Relaxed structures: Mn4Co4CN

Hydrostatic pressure was applied to Mn4Co4CN. The atoms and the lattice relaxed at each pressure.

Mn4Co4CN (P4/mmm), at 1.5 GPa, spin-polarized, relaxed in PBEsol (VASP):
{"group": "P4/mmm", "cell": {"a": 3.677, "c": 7.523}, "sites": [["C", "1d", 0.5, 0.5, 0.5], ["Co", "2e", 0, 0.5, 0.5], ["Co", "2g", 0, 0, 0.2532], ["Mn", "2f", 0, 0.5, 0], ["Mn", "2h", 0.5, 0.5, 0.2528], ["N", "1c", 0.5, 0.5, 0]]}
